Ca4BiSeSI (I-4m2)

Ca4BiSeSI was modelled from Ca4BiTe2I (I4/mmm) by replacing Te by Se, then replacing 50% of the Se by S in an ordered pattern.

We optimised the atoms and lattice with plane-wave r2SCAN in our DFT code, keeping the symmetry. For comparison we relaxed it with the hybrid HSE06 (VASP), PBEsol (our DFT code) and the hybrid HISS+SOC (our DFT code).

Computing times, on virtual CPUs of a shared AMD EPYC server
Method | k-points | One run
r2SCAN (our DFT code) | 6×6×6 | 1.7 min on 1 CPU
PBEsol (our DFT code) | 6×6×6 | 57 s on 1 CPU
r2SCAN+D4 (our DFT code) | 6×6×6 | 53 s on 1 CPU
MS-PBEl (VASP) | 6×6×6 | not given
HSE06 (VASP) | 3×3×3 | not given
HISS+SOC (our DFT code) | 3×3×3 | 2.6 min on 4 CPUs
One run is the wall time to compute the 8-atom cell from scratch, at fixed geometry with those k-points, plus any analysis of its bands, orbitals and charges, which differs between methods. Semilocal runs correct the energies, forces and stresses of HSE06 (VASP) and HISS+SOC (our DFT code) for a coarse k-mesh, and a single run's time leaves them out.

The formation energy's elemental references include the I2 molecule and the S8 molecule. HISS is a doubly range-separated hybrid on PBE, with exact exchange only at middle range. The HSE06 k-mesh is coarse, which can put its gap about 0.05 eV off.

The crystal is tetragonal (I-4m2). Its primitive cell in POSCAR format:
Ca4BiSeSI
1.0
-3.0806 3.0806 6.2373
3.0806 -3.0806 6.2373
3.0806 3.0806 -6.2373
Ca S Se I Bi
4 1 1 1 1
Direct
0.5126 0.0126 0.5
0.9874 0.4874 0.5
0.2411 0.2411 0
0.7589 0.7589 0
0.75 0.25 0.5
0.25 0.75 0.5
0.5 0.5 0
0 0 0

Band gap (eV): r2SCAN gives 1.44, HSE06 gives 1.84, PBEsol gives 0.95, HISS+SOC gives 1.57
Formation energy (eV/atom): r2SCAN gives −1.787, HSE06 gives −1.659, PBEsol gives −1.579
Volume per atom (Å³): r2SCAN gives 29.60, HSE06 gives 29.78, PBEsol gives 28.49, HISS+SOC gives 29.66
Mean static permittivity: r2SCAN gives 23.8
Bulk modulus (GPa): PBEsol gives 41, HISS+SOC gives 40
Harmonic-mean electron mass (m_e): r2SCAN gives 0.331, HSE06 gives 0.319, PBEsol gives 0.291, HISS+SOC gives 0.309
Harmonic-mean hole mass (m_e): HSE06 gives 0.45, HISS+SOC gives 0.38

In r2SCAN the valence edge is mainly Bi p; the conduction edge is mainly Ca d. AFQMC in our DFT code has no result, as its inner shells' bands lie among the outer ones, which alone are walked.

At 0 K, r2SCAN finds no imaginary vibration at the zone centre.